Relaxed structures: NaFeBi2O6

In NaFeBi2O6, every Bi atom was replaced by As or Sb. Each began in the structure of NaFeBi2O6, and the atoms and the lattice relaxed within its symmetry.

NaFeBi2O6 (R3), spin-polarized, relaxed in PBEsol (VASP):
{"group": "R3", "cell": {"a": 5.531, "c": 15.243}, "sites": [["Bi", "3a", 0, 0, 0.2747], ["Bi", "3a", 0, 0, 0.7854], ["Fe", "3a", 0, 0, 0.4824], ["Na", "3a", 0, 0, 0.9997], ["O", "9b", 0.0323, 0.7343, 0.3889], ["O", "9b", 0.0541, 0.3375, 0.5419]]}

NaFeBi2O6 (R3), spin-polarized, relaxed in r2SCAN (VASP):
{"group": "R3", "cell": {"a": 5.521, "c": 15.295}, "sites": [["Bi", "3a", 0, 0, 0.2141], ["Bi", "3a", 0, 0, 0.7253], ["Fe", "3a", 0, 0, 0.5179], ["Na", "3a", 0, 0, 0.002], ["O", "9b", 0.0073, 0.3893, 0.7914], ["O", "9b", 0.0633, 0.6984, 0.2773]]}

NaFeAs2O6 (R3), spin-polarized, not the ground state, unstable to distortion according to a learned potential, relaxed in PBEsol (VASP):
{"group": "R3", "cell": {"a": 5.094, "c": 16.466}, "sites": [["As", "3a", 0, 0, 0.2477], ["As", "3a", 0, 0, 0.7928], ["Fe", "3a", 0, 0, 0.4645], ["Na", "3a", 0, 0, 0.9992], ["O", "9b", 0.0172, 0.3153, 0.8699], ["O", "9b", 0.0543, 0.7075, 0.407]]}

NaFeAs2O6 (R3), spin-polarized, not the ground state, unstable to distortion according to a learned potential, relaxed in r2SCAN (VASP):
{"group": "R3", "cell": {"a": 5.065, "c": 16.619}, "sites": [["As", "3a", 0, 0, 0.2082], ["As", "3a", 0, 0, 0.7532], ["Fe", "3a", 0, 0, 0.5347], ["Na", "3a", 0, 0, 0.0015], ["O", "9b", 0.0153, 0.6297, 0.9252], ["O", "9b", 0.0346, 0.3492, 0.7974]]}

NaFeSb2O6 (R3), spin-polarized, not the ground state, relaxed in PBEsol (VASP) (doubtful: it relaxed to a cell whose proportions differ from the given one's by over 8%):
{"group": "R3", "cell": {"a": 5.331, "c": 15.989}, "sites": [["Fe", "3a", 0, 0, 0.5331], ["Na", "3a", 0, 0, 0.9964], ["O", "9b", 0.0066, 0.3124, 0.1288], ["O", "9b", 0.0563, 0.7135, 0.2685], ["Sb", "3a", 0, 0, 0.207], ["Sb", "3a", 0, 0, 0.737]]}

NaFeSb2O6 (R3), spin-polarized, not the ground state, relaxed in r2SCAN (VASP):
{"group": "R3", "cell": {"a": 5.299, "c": 16.967}, "sites": [["Fe", "3a", 0, 0, 0.5392], ["Na", "3a", 0, 0, 0.9932], ["O", "9b", 0, 0.3115, 0.1318], ["O", "9b", 0.0432, 0.7081, 0.2622], ["Sb", "3a", 0, 0, 0.2048], ["Sb", "3a", 0, 0, 0.746]]}

NaFeSb2O6 (R3), held on the lattice of NaFeBi2O6, spin-polarized, relaxed in HSE06 (VASP):
{"group": "R3", "cell": {"a": 5.497, "c": 15.434}, "sites": [["Fe", "3a", 0, 0, 0.4659], ["Na", "3a", 0, 0, 0.0087], ["O", "9b", 0.0021, 0.308, 0.8703], ["O", "9b", 0.0048, 0.6117, 0.0655], ["Sb", "3a", 0, 0, 0.2601], ["Sb", "3a", 0, 0, 0.7927]]}

NaFeSb2O6 (R3), held on the lattice of NaFeBi2O6, spin-polarized, relaxed in PBEsol (VASP):
{"group": "R3", "cell": {"a": 5.531, "c": 15.248}, "sites": [["Fe", "3a", 0, 0, 0.5269], ["Na", "3a", 0, 0, 0.9909], ["O", "9b", 0.0074, 0.3092, 0.1289], ["O", "9b", 0.0727, 0.7265, 0.2731], ["Sb", "3a", 0, 0, 0.2093], ["Sb", "3a", 0, 0, 0.7324]]}

NaFeSb2O6 (R3), held on the lattice of NaFeBi2O6, spin-polarized, relaxed in r2SCAN (VASP):
{"group": "R3", "cell": {"a": 5.521, "c": 15.296}, "sites": [["Fe", "3a", 0, 0, 0.4675], ["Na", "3a", 0, 0, 0.0073], ["O", "9b", 0.0062, 0.6132, 0.0644], ["O", "9b", 0.0288, 0.3605, 0.5379], ["Sb", "3a", 0, 0, 0.2608], ["Sb", "3a", 0, 0, 0.7921]]}
